Relaxed structures: Sc2Mn2Ga2C

Films of Sc2Mn2Ga2C with (010) faces were cut to different thicknesses. Each has the bulk's composition, and bare surfaces. Indices refer to the conventional cell of the ordered crystal (C2/m). The in-plane lattice was held at the bulk's, and all atoms relaxed.

The (010) surface of Sc2Mn2Ga2C (C2/m), 4.9 Å film, spin-polarized, relaxed in r2SCAN:
21
Lattice="8.7956 0.0156 0 -1.0487 6.9261 0 0 0 16.2801" pbc="T T F"
Mn 2.261 2.648 6.153
Mn 5.486 4.294 6.153
Ga 3.14 0.152 6.283
Ga 4.607 6.79 6.283
C 3.873 3.471 6.547
Sc 8.004 1.473 6.601
Sc -0.257 5.469 6.601
C 0 0 8.14
Mn 1.727 0.912 8.14
Sc 4.605 2.032 8.14
Ga 0.768 3.355 8.14
Ga 6.979 3.587 8.14
Sc 3.142 4.909 8.14
Mn 6.02 6.03 8.14
Sc 8.004 1.473 9.679
C 3.873 3.471 9.733
Sc -0.257 5.469 9.679
Ga 3.14 0.152 9.997
Ga 4.607 6.79 9.997
Mn 2.261 2.648 10.127
Mn 5.486 4.294 10.127

The (010) surface of Sc2Mn2Ga2C (C2/m), 4.9 Å film, spin-polarized, relaxed in PBEsol:
21
Lattice="8.7786 0.0002 0 -1.0587 6.8577 0 0 0 16.2801" pbc="T T F"
Ga 3.128 0.129 6.457
Mn 2.321 2.505 6.527
Mn 5.398 4.353 6.527
Ga 4.592 6.729 6.457
Sc 7.995 1.439 6.631
C 3.86 3.429 6.577
Sc -0.275 5.419 6.631
C 0 0 8.14
Mn 1.584 0.985 8.14
Sc 4.689 1.974 8.14
Ga 0.703 3.369 8.14
Ga 7.017 3.489 8.14
Sc 3.031 4.884 8.14
Mn 6.136 5.873 8.14
Sc 7.995 1.439 9.649
Sc -0.275 5.419 9.649
C 3.86 3.429 9.703
Ga 3.128 0.129 9.823
Mn 2.321 2.505 9.753
Mn 5.398 4.353 9.753
Ga 4.592 6.729 9.823

The (010) surface of Sc2Mn2Ga2C (C2/m), 6.6 Å film, spin-polarized, relaxed in r2SCAN:
28
Lattice="8.7956 0.0156 0 -1.0487 6.9261 0 0 0 17.9201" pbc="T T F"
Mn 2.269 2.603 6.167
Mn 5.478 4.339 6.167
Ga 3.136 0.12 6.307
Ga 4.611 6.821 6.307
C 3.873 3.471 6.467
Sc 8.007 1.509 6.574
Sc -0.26 5.433 6.574
C 0 0 8.043
Sc 4.605 2.036 8.049
Sc 3.142 4.906 8.049
Mn 1.648 0.905 8.061
Ga 0.749 3.34 8.071
Ga 6.998 3.601 8.071
Mn 6.099 6.037 8.061
Ga 3.124 0.13 9.849
Ga 4.623 6.811 9.849
Sc 8.064 1.45 9.871
Mn 2.226 2.566 9.859
C 3.873 3.471 9.878
Mn 5.521 4.375 9.859
Sc -0.317 5.491 9.871
Sc 4.662 1.977 11.347
Sc 3.085 4.964 11.347
C 0 0 11.453
Ga 0.738 3.351 11.613
Ga 7.009 3.591 11.613
Mn 1.604 0.868 11.753
Mn 6.143 6.074 11.753

The (010) surface of Sc2Mn2Ga2C (C2/m), 6.6 Å film, spin-polarized, relaxed in PBEsol:
28
Lattice="8.7786 0.0002 0 -1.0587 6.8577 0 0 0 17.9201" pbc="T T F"
Mn 2.28 2.531 6.442
Mn 5.44 4.327 6.442
Ga 3.136 0.114 6.486
C 3.86 3.429 6.529
Ga 4.584 6.744 6.486
Sc 7.971 1.503 6.653
Sc -0.251 5.355 6.653
C 0 0 8.076
Mn 1.556 0.99 8.054
Sc 4.641 2.041 8.106
Sc 3.079 4.817 8.106
Mn 6.164 5.868 8.054
Ga 0.724 3.32 8.214
Ga 6.996 3.537 8.214
Ga 3.136 0.109 9.706
Ga 4.584 6.749 9.706
Sc 7.998 1.388 9.814
C 3.86 3.429 9.844
Sc -0.278 5.47 9.814
Mn 2.304 2.439 9.866
Mn 5.416 4.419 9.866
Sc 4.668 1.926 11.267
Sc 3.052 4.932 11.267
C 0 0 11.392
Ga 0.724 3.315 11.434
Ga 6.996 3.543 11.434
Mn 1.58 0.898 11.478
Mn 6.14 5.96 11.478

The (010) surface of Sc2Mn2Ga2C (C2/m), 8.2 Å film, spin-polarized, relaxed in r2SCAN (doubtful):
35
Lattice="8.7956 0.0156 0 -1.0487 6.9261 0 0 0 19.5602" pbc="T T F"
Mn 2.283 2.575 6.136
Mn 5.464 4.367 6.136
Ga 3.179 0.127 6.24
Ga 4.568 6.815 6.24
C 3.873 3.471 6.449
Sc 7.966 1.473 6.547
Sc -0.219 5.469 6.547
C 0 0 8.008
Mn 1.651 0.989 7.989
Sc 4.647 2.037 8.014
Ga 0.719 3.369 8.004
Ga 7.027 3.573 8.004
Sc 3.1 4.905 8.014
Mn 6.096 5.953 7.989
Ga 3.165 0.101 9.78
Sc 8.042 1.421 9.78
Mn 2.25 2.547 9.78
C 3.873 3.471 9.78
Mn 5.497 4.395 9.78
Sc -0.295 5.521 9.78
Ga 4.582 6.841 9.78
Sc 4.647 2.037 11.546
Sc 3.1 4.905 11.546
C 0 0 11.552
Mn 1.651 0.989 11.571
Ga 0.719 3.369 11.556
Ga 7.027 3.573 11.556
Mn 6.096 5.953 11.571
Sc 7.966 1.473 13.013
Sc -0.219 5.469 13.013
C 3.873 3.471 13.111
Ga 3.179 0.127 13.32
Ga 4.568 6.815 13.32
Mn 2.283 2.575 13.425
Mn 5.464 4.367 13.425

The (010) surface of Sc2Mn2Ga2C (C2/m), 8.2 Å film, spin-polarized, relaxed in PBEsol:
35
Lattice="8.7786 0.0002 0 -1.0587 6.8577 0 0 0 19.5602" pbc="T T F"
Ga 3.131 0.118 6.452
Mn 2.312 2.512 6.499
C 3.86 3.429 6.527
Mn 5.408 4.346 6.499
Ga 4.589 6.74 6.452
Sc 7.989 1.476 6.628
Sc -0.269 5.382 6.628
C 0 0 8.077
Mn 1.578 0.967 8.089
Sc 4.661 2.006 8.11
Sc 3.059 4.852 8.11
Mn 6.142 5.891 8.089
Ga 0.709 3.33 8.156
Ga 7.011 3.528 8.156
Ga 3.147 0.134 9.78
Sc 8.018 1.374 9.78
Mn 2.307 2.477 9.78
C 3.86 3.429 9.78
Mn 5.413 4.381 9.78
Sc -0.298 5.483 9.78
Ga 4.573 6.724 9.78
Ga 0.709 3.33 11.404
Ga 7.011 3.528 11.404
C 0 0 11.483
Mn 1.578 0.967 11.472
Sc 4.661 2.006 11.451
Sc 3.059 4.852 11.451
Mn 6.142 5.891 11.472
Sc 7.989 1.476 12.932
Sc -0.269 5.382 12.932
C 3.86 3.429 13.033
Ga 3.131 0.118 13.108
Mn 2.312 2.512 13.061
Mn 5.408 4.346 13.061
Ga 4.589 6.74 13.108
